Relaxed structures: GaAlP2

One point defect at a time was put into GaAlP2: P-on-Al antisite; P vacancy (next to 3 Al and 1 Ga). The perfect cell has 36 atoms. Its lattice was held, and the atoms relaxed.

A neutral P-on-Al antisite in GaAlP2 (P3m1), 36-atom cell, relaxed in PBE (VASP):
{"group": "R3m", "cell": {"a": 11.651, "c": 19.165}, "sites": [["Al", "3a", 0, 0, 0.1099], ["Al", "3a", 0, 0, 0.4457], ["Al", "18c", 0.0012, 0.3358, 0.7777], ["Ga", "9b", 0.2216, 0.1108, 0.2786], ["Ga", "9b", 0.2216, 0.4433, 0.609], ["Ga", "9b", 0.2218, 0.4437, 0.2795], ["P", "3a", 0, 0, 0.2351], ["P", "3a", 0, 0, 0.5712], ["P", "3a", 0, 0, 0.7747], ["P", "3a", 0, 0, 0.8985], ["P", "9b", 0.2187, 0.4374, 0.4046], ["P", "9b", 0.2214, 0.1107, 0.0678], ["P", "9b", 0.2217, 0.1108, 0.4032], ["P", "18c", 0.0006, 0.3326, 0.2357]]}

A neutral P vacancy (next to 3 Al and 1 Ga) in GaAlP2 (P3m1), 36-atom cell, spin-polarized, relaxed in PBE (VASP):
{"group": "R3m", "cell": {"a": 11.651, "c": 19.165}, "sites": [["Al", "9b", 0.1036, 0.2071, 0.3311], ["Al", "9b", 0.1108, 0.2215, 0.0004], ["Al", "9b", 0.111, 0.5555, 0.3326], ["Ga", "3a", 0, 0, 0.1772], ["Ga", "3a", 0, 0, 0.501], ["Ga", "3a", 0, 0, 0.8329], ["Ga", "18c", 0, 0.333, 0.4995], ["P", "3a", 0, 0, 0.6251], ["P", "3a", 0, 0, 0.958], ["P", "9b", 0.1098, 0.2197, 0.1263], ["P", "9b", 0.11, 0.22, 0.4563], ["P", "9b", 0.111, 0.5555, 0.4572], ["P", "18c", 0.0037, 0.3365, 0.9582]]}
